Relaxed structures: CsNa2Sb

In CsNa2Sb, every Sb atom was replaced by P, As or Bi. Each began in the structure of CsNa2Sb, and the atoms and the lattice relaxed within its symmetry.

CsNa2Sb (Fm-3m), relaxed in PBEsol (VASP):
{"group": "Fm-3m", "cell": {"a": 7.989}, "sites": [["Cs", "4b", 0, 0, 0.5], ["Na", "8c", 0.25, 0.25, 0.25], ["Sb", "4a", 0, 0, 0]]}

CsNa2Sb (Fm-3m), relaxed in PBEsol+D3 (GPAW):
{"group": "Fm-3m", "cell": {"a": 7.921}, "sites": [["Cs", "4b", 0, 0, 0.5], ["Na", "8c", 0.25, 0.25, 0.25], ["Sb", "4a", 0, 0, 0]]}

CsNa2Sb (Fm-3m), relaxed in OFR2 (VASP):
{"group": "Fm-3m", "cell": {"a": 7.953}, "sites": [["Cs", "4b", 0, 0, 0.5], ["Na", "8c", 0.25, 0.25, 0.25], ["Sb", "4a", 0, 0, 0]]}

CsNa2Sb (Fm-3m), relaxed in HSEsol (VASP):
{"group": "Fm-3m", "cell": {"a": 7.975}, "sites": [["Cs", "4b", 0, 0, 0.5], ["Na", "8c", 0.25, 0.25, 0.25], ["Sb", "4a", 0, 0, 0]]}

CsNa2Sb (Fm-3m), relaxed in LDA (SIESTA):
{"group": "Fm-3m", "cell": {"a": 7.852}, "sites": [["Cs", "4b", 0, 0, 0.5], ["Na", "8c", 0.25, 0.25, 0.25], ["Sb", "4a", 0, 0, 0]]}

CsNa2P (Fm-3m), unstable to distortion according to a learned potential, relaxed in PBEsol+D3 (GPAW):
{"group": "Fm-3m", "cell": {"a": 7.471}, "sites": [["Cs", "4b", 0, 0, 0.5], ["Na", "8c", 0.25, 0.25, 0.25], ["P", "4a", 0, 0, 0]]}

CsNa2P (Fm-3m), unstable to distortion according to a learned potential, relaxed in r2SCAN (GPAW):
{"group": "Fm-3m", "cell": {"a": 7.575}, "sites": [["Cs", "4b", 0, 0, 0.5], ["Na", "8c", 0.25, 0.25, 0.25], ["P", "4a", 0, 0, 0]]}

CsNa2P (Fm-3m), unstable to distortion according to a learned potential, relaxed in OFR2 (VASP):
{"group": "Fm-3m", "cell": {"a": 7.495}, "sites": [["Cs", "4b", 0, 0, 0.5], ["Na", "8c", 0.25, 0.25, 0.25], ["P", "4a", 0, 0, 0]]}

CsNa2P (Fm-3m), unstable to distortion according to a learned potential, relaxed in HSEsol (VASP):
{"group": "Fm-3m", "cell": {"a": 7.494}, "sites": [["Cs", "4b", 0, 0, 0.5], ["Na", "8c", 0.25, 0.25, 0.25], ["P", "4a", 0, 0, 0]]}

CsNa2P (Fm-3m), unstable to distortion according to a learned potential, relaxed in HSE06 (VASP):
{"group": "Fm-3m", "cell": {"a": 7.574}, "sites": [["Cs", "4b", 0, 0, 0.5], ["Na", "8c", 0.25, 0.25, 0.25], ["P", "4a", 0, 0, 0]]}

CsNa2As (Fm-3m), unstable to distortion according to a learned potential, relaxed in PBEsol+D3 (GPAW):
{"group": "Fm-3m", "cell": {"a": 7.624}, "sites": [["As", "4a", 0, 0, 0], ["Cs", "4b", 0, 0, 0.5], ["Na", "8c", 0.25, 0.25, 0.25]]}

CsNa2As (Fm-3m), unstable to distortion according to a learned potential, relaxed in r2SCAN (GPAW):
{"group": "Fm-3m", "cell": {"a": 7.718}, "sites": [["As", "4a", 0, 0, 0], ["Cs", "4b", 0, 0, 0.5], ["Na", "8c", 0.25, 0.25, 0.25]]}

CsNa2As (Fm-3m), unstable to distortion according to a learned potential, relaxed in OFR2 (VASP):
{"group": "Fm-3m", "cell": {"a": 7.618}, "sites": [["As", "4a", 0, 0, 0], ["Cs", "4b", 0, 0, 0.5], ["Na", "8c", 0.25, 0.25, 0.25]]}

CsNa2As (Fm-3m), unstable to distortion according to a learned potential, relaxed in HSEsol (VASP):
{"group": "Fm-3m", "cell": {"a": 7.634}, "sites": [["As", "4a", 0, 0, 0], ["Cs", "4b", 0, 0, 0.5], ["Na", "8c", 0.25, 0.25, 0.25]]}

CsNa2Bi (Fm-3m), relaxed in PBEsol+D3 (GPAW):
{"group": "Fm-3m", "cell": {"a": 8.057}, "sites": [["Bi", "4a", 0, 0, 0], ["Cs", "4b", 0, 0, 0.5], ["Na", "8c", 0.25, 0.25, 0.25]]}

CsNa2Bi (Fm-3m), relaxed in r2SCAN (GPAW):
{"group": "Fm-3m", "cell": {"a": 8.21}, "sites": [["Bi", "4a", 0, 0, 0], ["Cs", "4b", 0, 0, 0.5], ["Na", "8c", 0.25, 0.25, 0.25]]}

CsNa2Bi (Fm-3m), relaxed in OFR2 (VASP):
{"group": "Fm-3m", "cell": {"a": 8.114}, "sites": [["Bi", "4a", 0, 0, 0], ["Cs", "4b", 0, 0, 0.5], ["Na", "8c", 0.25, 0.25, 0.25]]}

CsNa2Bi (Fm-3m), relaxed in HSEsol (VASP):
{"group": "Fm-3m", "cell": {"a": 8.105}, "sites": [["Bi", "4a", 0, 0, 0], ["Cs", "4b", 0, 0, 0.5], ["Na", "8c", 0.25, 0.25, 0.25]]}

CsNa2Bi (Fm-3m), relaxed in HSE06 (VASP):
{"group": "Fm-3m", "cell": {"a": 8.183}, "sites": [["Bi", "4a", 0, 0, 0], ["Cs", "4b", 0, 0, 0.5], ["Na", "8c", 0.25, 0.25, 0.25]]}

CsNa2Bi (Fm-3m), held on the lattice of CsNa2Sb, relaxed in PBEsol (VASP):
{"group": "Fm-3m", "cell": {"a": 7.989}, "sites": [["Bi", "4a", 0, 0, 0], ["Cs", "4b", 0, 0, 0.5], ["Na", "8c", 0.25, 0.25, 0.25]]}

CsNa2Bi (Fm-3m), held on the lattice of CsNa2Sb, relaxed in PBEsol+D3 (GPAW):
{"group": "Fm-3m", "cell": {"a": 7.921}, "sites": [["Bi", "4a", 0, 0, 0], ["Cs", "4b", 0, 0, 0.5], ["Na", "8c", 0.25, 0.25, 0.25]]}

CsNa2Bi (Fm-3m), held on the lattice of CsNa2Sb, relaxed in OFR2 (VASP):
{"group": "Fm-3m", "cell": {"a": 7.953}, "sites": [["Bi", "4a", 0, 0, 0], ["Cs", "4b", 0, 0, 0.5], ["Na", "8c", 0.25, 0.25, 0.25]]}

CsNa2Bi (Fm-3m), held on the lattice of CsNa2Sb, relaxed in HSEsol (VASP):
{"group": "Fm-3m", "cell": {"a": 7.975}, "sites": [["Bi", "4a", 0, 0, 0], ["Cs", "4b", 0, 0, 0.5], ["Na", "8c", 0.25, 0.25, 0.25]]}

CsNa2Bi (Fm-3m), held on the lattice of CsNa2Sb, relaxed in LDA (SIESTA):
{"group": "Fm-3m", "cell": {"a": 7.852}, "sites": [["Bi", "4a", 0, 0, 0], ["Cs", "4b", 0, 0, 0.5], ["Na", "8c", 0.25, 0.25, 0.25]]}
